Ta3Nb3Mo2WMn3 (Imm2)

This crystal was derived from TaNbMoMn (F-43m) by replacing 33.3% of the Mo by W in an ordered pattern.

Method
r2SCAN: meta-GGA DFT (our DFT code), gave the structure
HSE06: hybrid DFT (our DFT code), relaxed for itself
PBEsol: plane-wave DFT (our DFT code), relaxed for itself

Computing times, on virtual CPUs of a shared AMD EPYC server
Method | k-points | One run
r2SCAN (our DFT code) | 7×7×7 | 3 min on 1 CPU
PBEsol (our DFT code) | 7×7×7 | 1.9 min on 1 CPU
r2SCAN-L (VASP) | 7×7×7 | not given
r2SCAN+rVV10 (our DFT code) | 7×7×7 | 1.9 min on 1 CPU
HSE06 (our DFT code) | 7×7×7 | 91 s on 12 CPUs
One run is the wall time to compute the 12-atom cell from scratch, at fixed geometry with those k-points, plus any analysis of its bands, orbitals and charges, which differs between methods.

The properties listed below are for a state with no moment on Mn. The formation energy's elemental references include antiferromagnetic fcc Mn. HSE06 tends to make a metal's bands too wide and its moments too large, so a GGA is often nearer to measurement. The density of states is a broadened average over interpolated bands, and can be 20% or more from the value at the Fermi level itself. The k-mesh alone can make changes of about 3% in the density of states, so its trend here is hardly resolved.

Structure
The crystal is orthorhombic (Imm2). Its primitive cell in POSCAR format:
Ta3Nb3Mo2WMn3
1.0
3.1437 -3.1437 0
0 0 -6.281
3.1398 6.2836 3.1405
Mn Nb W Mo Ta
3 3 1 2 3
Direct
0.1662 0.9162 0.3323
0.5 0.2501 0
0.8338 0.5838 0.6677
0.333 0.8334 0.6659
0.667 0.1675 0.3341
0 0.4991 0
0.5 0.75 0
0.8331 0.0831 0.6662
0.1669 0.4169 0.3338
0 0.0011 0
0.3329 0.3324 0.6659
0.6671 0.6665 0.3341

Properties
Property | Method and value
Formation energy (eV/atom) | r2SCAN gives −0.025, HSE06 gives 0.282, PBEsol gives −0.120
Volume per atom (Å³) | r2SCAN gives 15.51, HSE06 gives 15.42, PBEsol gives 15.20
Bulk modulus (GPa) | PBEsol gives 242
Density of states within 0.4 eV of E_F (states/eV per atom) | r2SCAN gives 0.64, HSE06 gives 0.60, PBEsol gives 0.64
Shear modulus (GPa) | PBEsol gives 101

It has no band gap in r2SCAN. It has none in HSE06 either.

Stability
At 0 K, r2SCAN finds no imaginary vibration at the zone centre.